Tetragonal Os4IrCoSi2 from first principles

This crystal was derived from Fe4IrCoSi2 (P-4m2) by replacing Fe by Mo, then replacing Mo by Os.

How was it computed?
The geometry is from PBEsol (VASP, 450 eV cutoff) under symmetry constraints. Single-point runs followed with the hybrid HSE06 (our DFT code). Values from the machine-learned potential PET-OMat-S follow a separate relaxation.

Computing times, on virtual CPUs of a shared AMD EPYC server
Method | k-points | One run
PBEsol (VASP) | 8×8×6 | not given
r2SCAN (our DFT code) | 8×8×6 | 33 s on 1 CPU
HSE06 (our DFT code) | 7×7×5 | 50 s on 4 CPUs
PET-OMat-S | n/a | under 1 s on 1 CPU
PBEsol+DMFT (w2dynamics) | 12×12×6 | not given
One run is the wall time to compute the 8-atom cell from scratch, at fixed geometry with those k-points, plus any analysis of its bands, orbitals and charges, which differs between methods. DMFT's k-points and times are for primitive cells, which can have fewer atoms, and one run covers its bands and all the iterations of its loop.

The cell's proportions changed by 41% as it relaxed. A machine-learned potential finds that this structure, once disturbed, distorts and gains at least 107 meV per atom. The properties listed below are for a state with no moment on Co. HSE06 tends to make a metal's bands too wide and its moments too large, so a GGA is often nearer to measurement. The density of states is a broadened average over interpolated bands, and can be 20% or more from the value at the Fermi level itself.

What does the calculation predict?
Property | PBEsol | HSE06 | PET-OMat-S
Formation energy (eV/atom) | −0.015 | n/a | 0.024
Volume per atom (Å³) | 13.06 | n/a | 13.45
Bulk modulus (GPa) | 342 | n/a | 297
Density of states at E_F (states/eV per atom) | 0.64 | 0.46 | n/a
Shear modulus (GPa) | 116 | n/a | 97
Debye temperature from elasticity (K) | 371 | n/a | 342

It has no band gap in PBEsol, and the states at the Fermi level are mainly Os d and Co d. It has none in HSE06 either. Dynamical mean-field theory (PBEsol+DMFT in w2dynamics; U = 7.3 eV and J = 0.88 eV on Co d) describes the paramagnet at 600 K. Such results depend on U and J. The paramagnet is a Fermi liquid. It has a mass enhancement of 1.1 and no large unscreened d moment.

What is known of its stability?
At 0 K, PBEsol finds no imaginary vibration at the zone centre, though PET-OMat-S finds it unstable, with imaginary vibration in a supercell of 32 atoms (down to 39i cm⁻¹).

Where are the atoms?
The crystal is tetragonal (P-4m2). Its primitive cell in POSCAR format:
Os4IrCoSi2
1.0
3.7379 0 0
0 3.7379 0
0 0 7.4756
Si Os Co Ir
2 4 1 1
Direct
0 0.5 0.7608
0.5 0 0.2392
0 0 0
0.5 0.5 0.5
0 0.5 0.2457
0.5 0 0.7543
0.5 0.5 0
0 0 0.5